Relaxed structures: LaSe2

In LaSe2, a fraction x of the Se atoms was replaced by S. Every composition used one cell of 6 atoms with 4 of these sites, and the atoms and the lattice relaxed.

LaSe2 (Immm), relaxed in HSE06 (VASP):
{"group": "Immm", "cell": {"a": 4.34, "b": 5.87, "c": 13.912}, "sites": [["La", "4i", 0, 0, 0.3489], ["Se", "4g", 0, 0.298, 0], ["Se", "4j", 0, 0.5, 0.2929]]}

LaSe2 (Immm), relaxed in PBEsol (VASP):
{"group": "Immm", "cell": {"a": 4.287, "b": 5.798, "c": 13.655}, "sites": [["La", "4i", 0, 0, 0.3495], ["Se", "4g", 0, 0.2939, 0], ["Se", "4j", 0, 0.5, 0.2954]]}

LaSe2 (Immm), relaxed in N12 (VASP):
{"group": "Immm", "cell": {"a": 4.304, "b": 5.834, "c": 13.693}, "sites": [["La", "4i", 0, 0, 0.3487], ["Se", "4g", 0, 0.2973, 0], ["Se", "4j", 0, 0.5, 0.2943]]}

La2Se3S (Imm2), relaxed in HSE06 (VASP):
{"group": "Imm2", "cell": {"a": 4.294, "b": 13.755, "c": 5.873}, "sites": [["La", "4d", 0, 0.3503, 0.0065], ["S", "2a", 0, 0, 0.6789], ["Se", "2a", 0, 0, 0.298], ["Se", "4d", 0, 0.2946, 0.505]]}

La2Se3S (Imm2), relaxed in PBEsol (VASP):
{"group": "Imm2", "cell": {"a": 4.241, "b": 13.487, "c": 5.813}, "sites": [["La", "4d", 0, 0.3508, 0.007], ["S", "2a", 0, 0, 0.6814], ["Se", "2a", 0, 0, 0.294], ["Se", "4d", 0, 0.2975, 0.5054]]}

La2Se3S (Imm2), relaxed in N12 (VASP):
{"group": "Imm2", "cell": {"a": 4.256, "b": 13.558, "c": 5.83}, "sites": [["La", "4d", 0, 0.3504, 0.0078], ["S", "2a", 0, 0, 0.6771], ["Se", "2a", 0, 0, 0.2952], ["Se", "4d", 0, 0.2958, 0.506]]}

LaSeS (Cm), relaxed in HSE06 (VASP):
{"group": "Cm", "cell": {"a": 14.815, "b": 4.275, "c": 5.75, "beta": 112.66}, "sites": [["La", "2a", 0.1542, 0.5, 0.6484], ["La", "2a", 0.3513, 0, 0.3436], ["S", "2a", 0.2887, 0, 0.7835], ["S", "2a", 0.5, 0.5, 0.3174], ["Se", "2a", 0.2066, 0.5, 0.2014], ["Se", "2a", 0.4993, 0.5, 0.7058]]}

LaSeS (Cm), relaxed in PBEsol (VASP):
{"group": "Cm", "cell": {"a": 14.546, "b": 4.227, "c": 5.682, "beta": 112.66}, "sites": [["La", "2a", 0.1534, 0.5, 0.6477], ["La", "2a", 0.3517, 0, 0.3429], ["S", "2a", 0.001, 0, 0.3156], ["S", "2a", 0.291, 0, 0.7852], ["Se", "2a", 0.2041, 0.5, 0.1987], ["Se", "2a", 0.4988, 0.5, 0.7099]]}

LaSeS (Cm), relaxed in N12 (VASP):
{"group": "Cm", "cell": {"a": 14.611, "b": 4.24, "c": 5.699, "beta": 112.7}, "sites": [["La", "2a", 0.1545, 0.5, 0.6476], ["La", "2a", 0.3516, 0, 0.3424], ["S", "2a", 0.0003, 0, 0.3192], ["S", "2a", 0.2891, 0, 0.783], ["Se", "2a", 0.2057, 0.5, 0.1994], ["Se", "2a", 0.4988, 0.5, 0.7084]]}

La2SeS3 (Imm2), relaxed in HSE06 (VASP):
{"group": "Imm2", "cell": {"a": 4.267, "b": 13.644, "c": 5.578}, "sites": [["La", "4d", 0, 0.3474, 0.993], ["S", "2a", 0, 0, 0.3121], ["S", "4d", 0, 0.2864, 0.4942], ["Se", "2a", 0, 0, 0.7135]]}

La2SeS3 (Imm2), relaxed in PBEsol (VASP):
{"group": "Imm2", "cell": {"a": 4.22, "b": 13.404, "c": 5.5}, "sites": [["La", "4d", 0, 0.3482, 0.0073], ["S", "2a", 0, 0, 0.6915], ["S", "4d", 0, 0.2883, 0.5063], ["Se", "2a", 0, 0, 0.2813]]}

La2SeS3 (Imm2), relaxed in N12 (VASP):
{"group": "Imm2", "cell": {"a": 4.233, "b": 13.446, "c": 5.512}, "sites": [["La", "4d", 0, 0.3474, 0.9919], ["S", "2a", 0, 0, 0.3129], ["S", "4d", 0, 0.2867, 0.4931], ["Se", "2a", 0, 0, 0.7171]]}

LaS2 (Immm), relaxed in HSE06 (VASP):
{"group": "Immm", "cell": {"a": 4.222, "b": 5.579, "c": 13.469}, "sites": [["La", "4i", 0, 0, 0.3487], ["S", "4g", 0, 0.3126, 0], ["S", "4j", 0, 0.5, 0.2886]]}

LaS2 (Immm), relaxed in PBEsol (VASP):
{"group": "Immm", "cell": {"a": 4.179, "b": 5.514, "c": 13.235}, "sites": [["La", "4i", 0, 0, 0.3493], ["S", "4g", 0, 0.3094, 0], ["S", "4j", 0, 0.5, 0.2904]]}

LaS2 (Immm), relaxed in N12 (VASP):
{"group": "Immm", "cell": {"a": 4.191, "b": 5.515, "c": 13.304}, "sites": [["La", "4i", 0, 0, 0.3487], ["S", "4g", 0, 0.312, 0], ["S", "4j", 0, 0.5, 0.2883]]}
